Relaxed structures: LaCu2

In LaCu2, every La atom was replaced by Li, Na or Mg. Each began in the structure of LaCu2, and the atoms and the lattice relaxed within its symmetry.

LaCu2 (P6/mmm), relaxed in PBE+D3(BJ) (GPAW):
{"group": "P6/mmm", "cell": {"a": 4.312, "c": 3.72}, "sites": [["Cu", "2d", "1/3", "2/3", 0.5], ["La", "1a", 0, 0, 0]]}

LaCu2 (P6/mmm), relaxed in PBE (SIESTA):
{"group": "P6/mmm", "cell": {"a": 4.302, "c": 3.833}, "sites": [["Cu", "2d", "1/3", "2/3", 0.5], ["La", "1a", 0, 0, 0]]}

LiCu2 (P6/mmm), unstable to distortion according to a learned potential, relaxed in r2SCAN (VASP):
{"group": "P6/mmm", "cell": {"a": 4.185, "c": 2.44}, "sites": [["Cu", "2d", "1/3", "2/3", 0.5], ["Li", "1a", 0, 0, 0]]}

LiCu2 (P6/mmm), unstable to distortion according to a learned potential, relaxed in PBE+D3(BJ) (GPAW):
{"group": "P6/mmm", "cell": {"a": 4.156, "c": 2.431}, "sites": [["Cu", "2d", "1/3", "2/3", 0.5], ["Li", "1a", 0, 0, 0]]}

NaCu2 (P6/mmm), relaxed in r2SCAN (VASP):
{"group": "P6/mmm", "cell": {"a": 4.493, "c": 2.562}, "sites": [["Cu", "2d", "1/3", "2/3", 0.5], ["Na", "1a", 0, 0, 0]]}

NaCu2 (P6/mmm), relaxed in PBEsol (VASP):
{"group": "P6/mmm", "cell": {"a": 4.478, "c": 2.55}, "sites": [["Cu", "2d", "1/3", "2/3", 0.5], ["Na", "1a", 0, 0, 0]]}

NaCu2 (P6/mmm), relaxed in PBE+D3(BJ) (GPAW):
{"group": "P6/mmm", "cell": {"a": 4.453, "c": 2.547}, "sites": [["Cu", "2d", "1/3", "2/3", 0.5], ["Na", "1a", 0, 0, 0]]}

NaCu2 (P6/mmm), relaxed in PBE (SIESTA):
{"group": "P6/mmm", "cell": {"a": 4.539, "c": 2.6}, "sites": [["Cu", "2d", "1/3", "2/3", 0.5], ["Na", "1a", 0, 0, 0]]}

MgCu2 (P6/mmm), relaxed in r2SCAN (VASP):
{"group": "P6/mmm", "cell": {"a": 4.189, "c": 2.791}, "sites": [["Cu", "2d", "1/3", "2/3", 0.5], ["Mg", "1a", 0, 0, 0]]}

MgCu2 (P6/mmm), relaxed in PBEsol (VASP):
{"group": "P6/mmm", "cell": {"a": 4.183, "c": 2.776}, "sites": [["Cu", "2d", "1/3", "2/3", 0.5], ["Mg", "1a", 0, 0, 0]]}

MgCu2 (P6/mmm), relaxed in PBE+D3(BJ) (GPAW):
{"group": "P6/mmm", "cell": {"a": 4.19, "c": 2.722}, "sites": [["Cu", "2d", "1/3", "2/3", 0.5], ["Mg", "1a", 0, 0, 0]]}

MgCu2 (P6/mmm), relaxed in PBE (SIESTA):
{"group": "P6/mmm", "cell": {"a": 4.263, "c": 2.768}, "sites": [["Cu", "2d", "1/3", "2/3", 0.5], ["Mg", "1a", 0, 0, 0]]}

MgCu2 (P6/mmm), held on the lattice of LaCu2, relaxed in r2SCAN (VASP):
{"group": "P6/mmm", "cell": {"a": 4.305, "c": 3.854}, "sites": [["Cu", "2d", "1/3", "2/3", 0.5], ["Mg", "1a", 0, 0, 0]]}

MgCu2 (P6/mmm), held on the lattice of LaCu2, relaxed in PBE+D3(BJ) (GPAW):
{"group": "P6/mmm", "cell": {"a": 4.312, "c": 3.72}, "sites": [["Cu", "2d", "1/3", "2/3", 0.5], ["Mg", "1a", 0, 0, 0]]}

MgCu2 (P6/mmm), held on the lattice of LaCu2, relaxed in PBE (SIESTA):
{"group": "P6/mmm", "cell": {"a": 4.301, "c": 3.834}, "sites": [["Cu", "2d", "1/3", "2/3", 0.5], ["Mg", "1a", 0, 0, 0]]}
